Relaxed structures: Ni3In2Bi2

Films of Ni3In2Bi2 were cut with (001) or (110) faces. Each has the bulk's composition, and bare surfaces. Indices refer to the conventional cell of the ordered crystal (C2/m). The in-plane lattice was held at the bulk's, and all atoms relaxed.

The (110) surface of Ni3In2Bi2 (C2/m), 8.0 Å film, relaxed in PBE (VASP):
14
Lattice="5.4706 0.0015 0 -1.9128 6.3525 0 0 0 20.4019" pbc="T T F"
Bi 1.469 0.248 6.607
In -0.199 2.973 7.388
Ni 2.596 2.475 7.539
Ni 3.655 4.893 8.157
In 3.827 0.471 8.83
Ni 0.975 0.981 9.137
Bi 2.125 3.391 9.899
Bi -0.481 5.066 10.503
Ni 2.582 1.124 11.265
In -0.27 1.633 11.571
Ni 3.459 3.566 12.245
Ni -0.952 5.982 12.863
In 1.843 5.484 13.014
Bi 2.088 1.857 13.795
